Relaxed structures: Ga3SbAs2

In Ga3SbAs2, every Ga atom was replaced by Al or In. Each began in the structure of Ga3SbAs2, and the atoms and the lattice relaxed within its symmetry.

Al3SbAs2 (P3m1), held on the lattice of Ga3SbAs2, relaxed in PBE (GPAW):
{"group": "P3m1", "cell": {"a": 4.188, "c": 10.258}, "sites": [["Al", "1a", 0, 0, 0.6804], ["Al", "1b", "1/3", "2/3", 0], ["Al", "1c", "2/3", "1/3", 0.3189], ["As", "1b", "1/3", "2/3", 0.7566], ["As", "1c", "2/3", "1/3", 0.0759], ["Sb", "1a", 0, 0, 0.4183]]}
